Relaxed structures: Ag4TeO4S

Hydrostatic pressure was applied to Ag4TeO4S. The atoms and the lattice relaxed at each pressure.

Ag4TeO4S (P213), relaxed in r2SCAN (VASP):
{"group": "P2_13", "cell": {"a": 8.732}, "sites": [["Ag", "4a", 0.0088, 0.4912, 0.5088], ["Ag", "12b", 0.0258, 0.0977, 0.2925], ["O", "4a", 0.2235, 0.7235, 0.7765], ["O", "12b", 0.0136, 0.7207, 0.96], ["S", "4a", 0.1269, 0.6269, 0.8731], ["Te", "4a", 0.1793, 0.8207, 0.3207]]}

Ag4TeO4S (P213), at 5 GPa, relaxed in r2SCAN (VASP):
{"group": "P2_13", "cell": {"a": 8.499}, "sites": [["Ag", "4a", 0.0064, 0.4936, 0.5064], ["Ag", "12b", 0.0291, 0.0889, 0.2989], ["O", "4a", 0.2284, 0.7284, 0.7716], ["O", "12b", 0.0042, 0.7233, 0.9486], ["S", "4a", 0.1292, 0.6292, 0.8708], ["Te", "4a", 0.1917, 0.8083, 0.3083]]}

Ag4TeO4S (P213), at 5 GPa, relaxed in PBEsol (VASP):
{"group": "P2_13", "cell": {"a": 8.416}, "sites": [["Ag", "4a", 0.0059, 0.4941, 0.5059], ["Ag", "12b", 0.0317, 0.0857, 0.2988], ["O", "4a", 0.2288, 0.7288, 0.7712], ["O", "12b", 0.0008, 0.7237, 0.951], ["S", "4a", 0.1282, 0.6282, 0.8718], ["Te", "4a", 0.1952, 0.8048, 0.3048]]}

Ag4TeO4S (P213), at 10 GPa, relaxed in r2SCAN (VASP):
{"group": "P2_13", "cell": {"a": 8.353}, "sites": [["Ag", "4a", 0.0051, 0.4949, 0.5051], ["Ag", "12b", 0.0297, 0.0862, 0.3016], ["O", "4a", 0.2314, 0.7314, 0.7686], ["O", "12b", 0.0001, 0.7251, 0.9428], ["S", "4a", 0.1307, 0.6307, 0.8693], ["Te", "4a", 0.1963, 0.8037, 0.3037]]}

Ag4TeO4S (P213), at 10 GPa, relaxed in PBEsol (VASP):
{"group": "P2_13", "cell": {"a": 8.279}, "sites": [["Ag", "4a", 0.0052, 0.4948, 0.5052], ["Ag", "12b", 0.032, 0.0835, 0.3008], ["O", "4a", 0.2314, 0.7314, 0.7686], ["O", "12b", 0.0037, 0.225, 0.5545], ["S", "4a", 0.1293, 0.6293, 0.8707], ["Te", "4a", 0.1994, 0.8006, 0.3006]]}

Ag4TeO4S (P213), at 20 GPa, relaxed in r2SCAN (VASP):
{"group": "P2_13", "cell": {"a": 8.153}, "sites": [["Ag", "4a", 0.0038, 0.4962, 0.5038], ["Ag", "12b", 0.03, 0.0844, 0.3039], ["O", "4a", 0.2346, 0.7346, 0.7654], ["O", "12b", 0.0047, 0.227, 0.5627], ["S", "4a", 0.132, 0.632, 0.868], ["Te", "4a", 0.2005, 0.7995, 0.2995]]}

Ag4TeO4S (P213), at 20 GPa, relaxed in PBEsol (VASP):
{"group": "P2_13", "cell": {"a": 8.088}, "sites": [["Ag", "4a", 0.0042, 0.4958, 0.5042], ["Ag", "12b", 0.0321, 0.0823, 0.3029], ["O", "4a", 0.2345, 0.7345, 0.7655], ["O", "12b", 0.0088, 0.2268, 0.5603], ["S", "4a", 0.1306, 0.6306, 0.8694], ["Te", "4a", 0.2033, 0.7967, 0.2967]]}
